Relaxed structures: Ca2BiSbO6

In Ca2BiSbO6, one Sb atom in 4 was replaced by As, Sn or W. All runs used one cell of 40 atoms, in which the atoms and the lattice relaxed.

Ca2BiSbO6 (R-3), relaxed in r2SCAN:
{"group": "R-3", "cell": {"a": 5.875, "c": 14.13}, "sites": [["Bi", "3a", 0, 0, 0], ["Ca", "6c", 0, 0, 0.2756], ["O", "18f", 0.0304, 0.7434, 0.5842], ["Sb", "3b", 0, 0, 0.5]]}

As substituting for Sb in Ca2BiSbO6 (R-3), 1 in 4, relaxed in r2SCAN:
{"group": "R-3", "cell": {"a": 11.7, "c": 13.95}, "sites": [["As", "3b", 0, 0, 0.5], ["Bi", "3a", 0, 0, 0], ["Bi", "9e", 0, 0.5, 0], ["Ca", "6c", 0, 0, 0.2808], ["Ca", "18f", 0.0044, 0.5022, 0.2713], ["O", "18f", 0.0163, 0.3723, 0.4148], ["O", "18f", 0.0194, 0.8807, 0.4214], ["O", "18f", 0.0219, 0.8184, 0.7493], ["O", "18f", 0.0374, 0.1912, 0.9183], ["Sb", "9d", 0, 0.5, 0.5]]}

As substituting for Sb in Ca2BiSbO6 (R-3), 1 in 4, relaxed in PBEsol:
{"group": "R-3", "cell": {"a": 11.678, "c": 13.972}, "sites": [["As", "3b", 0, 0, 0.5], ["Bi", "3a", 0, 0, 0], ["Bi", "9e", 0, 0.5, 0], ["Ca", "6c", 0, 0, 0.2823], ["Ca", "18f", 0.0044, 0.5021, 0.2731], ["O", "18f", 0.0151, 0.3711, 0.414], ["O", "18f", 0.0183, 0.8794, 0.4208], ["O", "18f", 0.0221, 0.8195, 0.7483], ["O", "18f", 0.0362, 0.1909, 0.9189], ["Sb", "9d", 0, 0.5, 0.5]]}

Sn substituting for Sb in Ca2BiSbO6 (R-3), 1 in 4, spin-polarized, relaxed in r2SCAN:
{"group": "R-3", "cell": {"a": 11.725, "c": 14.165}, "sites": [["Bi", "3a", 0, 0, 0], ["Bi", "9e", 0, 0.5, 0], ["Ca", "6c", 0, 0, 0.2785], ["Ca", "18f", 0.0012, 0.4998, 0.2744], ["O", "18f", 0.0168, 0.3716, 0.4164], ["O", "18f", 0.0201, 0.8702, 0.4128], ["O", "18f", 0.0216, 0.8168, 0.7496], ["O", "18f", 0.0395, 0.1905, 0.9182], ["Sb", "9d", 0, 0.5, 0.5], ["Sn", "3b", 0, 0, 0.5]]}

Sn substituting for Sb in Ca2BiSbO6 (R-3), 1 in 4, spin-polarized, relaxed in PBEsol:
{"group": "R-3", "cell": {"a": 11.701, "c": 14.196}, "sites": [["Bi", "3a", 0, 0, 0], ["Bi", "9e", 0, 0.5, 0], ["Ca", "6c", 0, 0, 0.2802], ["Ca", "18f", 0.0013, 0.4998, 0.2764], ["O", "18f", 0.0155, 0.3704, 0.4156], ["O", "18f", 0.0188, 0.8692, 0.412], ["O", "18f", 0.0217, 0.8178, 0.7488], ["O", "18f", 0.0383, 0.1903, 0.9188], ["Sb", "9d", 0, 0.5, 0.5], ["Sn", "3b", 0, 0, 0.5]]}

W substituting for Sb in Ca2BiSbO6 (R-3), 1 in 4, spin-polarized, relaxed in r2SCAN:
{"group": "R-3", "cell": {"a": 11.77, "c": 14.015}, "sites": [["Bi", "3a", 0, 0, 0], ["Bi", "9e", 0, 0.5, 0], ["Ca", "6c", 0, 0, 0.2799], ["Ca", "18f", 0.0004, 0.4991, 0.2739], ["O", "18f", 0.0146, 0.3699, 0.417], ["O", "18f", 0.0176, 0.8722, 0.4194], ["O", "18f", 0.0253, 0.8205, 0.7467], ["O", "18f", 0.0391, 0.1905, 0.9183], ["Sb", "9d", 0, 0.5, 0.5], ["W", "3b", 0, 0, 0.5]]}

W substituting for Sb in Ca2BiSbO6 (R-3), 1 in 4, spin-polarized, relaxed in PBEsol:
{"group": "R-3", "cell": {"a": 11.736, "c": 14.1}, "sites": [["Bi", "3a", 0, 0, 0], ["Bi", "9e", 0, 0.5, 0], ["Ca", "6c", 0, 0, 0.2776], ["Ca", "18f", 0.0004, 0.4995, 0.2769], ["O", "18f", 0.0137, 0.369, 0.4159], ["O", "18f", 0.0146, 0.8733, 0.4179], ["O", "18f", 0.0247, 0.8207, 0.7462], ["O", "18f", 0.037, 0.1895, 0.9184], ["Sb", "9d", 0, 0.5, 0.5], ["W", "3b", 0, 0, 0.5]]}
